ZnPbHg2S2Te2 (P3m1)

ZnPbHg2S2Te2 was built from CdHgSTe (P3m1; itself made from CdS by substitution) by replacing Cd by Zn, then making a 1 + 1 superlattice of Zn and Pb (0001) planes (on the ordered crystal's own axes).

The geometry is from r2SCAN (VASP, 450 eV cutoff) under symmetry constraints. Single-point runs followed with the hybrid B3PW91 (PySCF). Values from PBE (VASP) follow a separate relaxation.

Computing times, on virtual CPUs of a shared server
Method | k-points | One run
r2SCAN (VASP) | 7×7×2 | not given
r2SCAN (GPAW) | 7×7×2 | 2.2 min on 6 CPUs
PBE (VASP) | 7×7×2 | not given
B3PW91 (PySCF) | 4×4×1 | not given
One run is the wall time to compute the 8-atom cell from scratch, at fixed geometry with those k-points, plus any analysis of its bands, orbitals and charges, which differs between methods.

A machine-learned potential finds that this structure, once disturbed, distorts and gains at least 26 meV per atom. The B3PW91 k-mesh misses a band edge, which was reached by a step of 0.51 eV along the r2SCAN bands. Spin-orbit coupling is left out of the properties listed below, though the crystal holds Hg, Pb and Te. The formation energy's elemental references include the S8 molecule.

data_ZnPbHg2S2Te2
_symmetry_space_group_name_H-M 'P3m1'
_symmetry_Int_Tables_number 156
_cell_length_a 4.296
_cell_length_b 4.296
_cell_length_c 15.366
_cell_angle_alpha 90
_cell_angle_beta 90
_cell_angle_gamma 120
loop_
_atom_site_label
_atom_site_fract_x
_atom_site_fract_y
_atom_site_fract_z
S1 0 0 0.2831
S2 0 0 0.8327
Pb1 0 0 0.4829
Zn1 0 0 0.9877
Te1 0.3333 0.6667 0.0444
Te2 0.3333 0.6667 0.5969
Hg1 0.3333 0.6667 0.2322
Hg2 0.3333 0.6667 0.7861

Property | Method and value
Band gap (eV) | r2SCAN gives 0.23, B3PW91 gives 0.99, PBE gives 0.02
Formation energy (eV/atom) | r2SCAN gives −0.300, PBE gives −0.225
Volume per atom (Å³) | r2SCAN gives 30.70, PBE gives 31.68

The r2SCAN gap is so narrow that the bands may be crossed or inverted. mBJ in the program VASP has no result, as it failed a test of convergence.

At 0 K, the machine-learned potential PET-MAD-S 1.6 finds a vibration that is very soft or unstable.